Relaxed structures: Cr4Al

The outermost plane of Cr on both faces of a (110) film of Cr4Al was replaced by V, Mn or Mo. The film has 10 atoms in its cell. They relaxed, at the in-plane lattice that an earlier step gave it.

A (110) film of Cr4Al, about 9 Å thick ({310} on the underlying cubic axes), relaxed in PBEsol:
10
Lattice="4.7374 -0.0001 0 -0.8612 2.7237 0 0 0 21.3463" pbc="T T F"
Cr 2.79 2.38 6.655
Cr 1.929 0.61 7.433
Al -0.386 1.376 8.413
Cr 2.08 2.156 9.331
Cr 0.872 0.276 10.355
Cr 3.435 1.086 10.991
Cr 1.366 1.93 12.015
Al 3.832 2.709 12.933
Cr 2.378 0.752 13.914
Cr 0.656 1.705 14.691

A (110) film of Cr4Al, about 9 Å thick ({310} on the underlying cubic axes), with V for the outermost Cr, relaxed in PBEsol:
10
Lattice="4.7374 -0.0001 0 -0.8612 2.7237 0 0 0 21.036" pbc="T T F"
V 2.826 2.392 6.36
Cr 1.919 0.607 7.306
Al -0.389 1.375 8.243
Cr 2.076 2.154 9.161
Cr 0.874 0.276 10.202
Cr 3.433 1.085 10.834
Cr 1.37 1.931 11.875
Al 3.835 2.71 12.793
Cr 2.388 0.755 13.73
V 0.62 1.694 14.676

A (110) film of Cr4Al, about 9 Å thick ({310} on the underlying cubic axes), with Mn for the outermost Cr, spin-polarized, relaxed in PBEsol (doubtful):
10
Lattice="4.7374 -0.0001 0 -0.8612 2.7237 0 0 0 21.036" pbc="T T F"
Mn 3.051 2.463 6.347
Cr 1.932 0.611 7.287
Al -0.387 1.376 8.27
Cr 2.062 2.15 9.148
Cr 0.868 0.274 10.183
Cr 3.439 1.087 10.853
Cr 1.384 1.935 11.888
Al 3.833 2.71 12.766
Cr 2.375 0.751 13.749
Mn 0.394 1.623 14.689

A (110) film of Cr4Al, about 9 Å thick ({310} on the underlying cubic axes), with Mo for the outermost Cr, relaxed in PBEsol:
10
Lattice="4.7374 -0.0001 0 -0.8612 2.7237 0 0 0 21.036" pbc="T T F"
Mo 2.85 2.399 6.353
Cr 1.844 0.583 7.271
Al -0.413 1.367 8.3
Cr 2.048 2.145 9.153
Cr 0.875 0.277 10.192
Cr 3.432 1.085 10.844
Cr 1.398 1.94 11.883
Al 3.859 2.718 12.736
Cr 2.463 0.779 13.765
Mo 0.596 1.686 14.683
